Relaxed structures: TiH

In TiH, every Ti atom was replaced by Ge, Zr, Mo or Sn. Each began in the structure of TiH, and the atoms and the lattice relaxed within its symmetry.

GeH (P42/mmc), unstable to distortion according to a learned potential, relaxed in PBE (VASP):
{"group": "P4_2/mmc", "cell": {"a": 2.811, "c": 6.197}, "sites": [["Ge", "2c", 0, 0.5, 0], ["H", "2e", 0, 0, 0.25]]}

SnH (P42/mmc), unstable to distortion according to a learned potential, relaxed in PBE (VASP):
{"group": "P4_2/mmc", "cell": {"a": 3.936, "c": 4.432}, "sites": [["H", "2e", 0, 0, 0.25], ["Sn", "2c", 0, 0.5, 0]]}

ZrH (P42/mmc), held on the lattice of TiH, relaxed in PBE (VASP):
{"group": "P4_2/mmc", "cell": {"a": 2.949, "c": 4.597}, "sites": [["H", "2e", 0, 0, 0.25], ["Zr", "2c", 0, 0.5, 0]]}
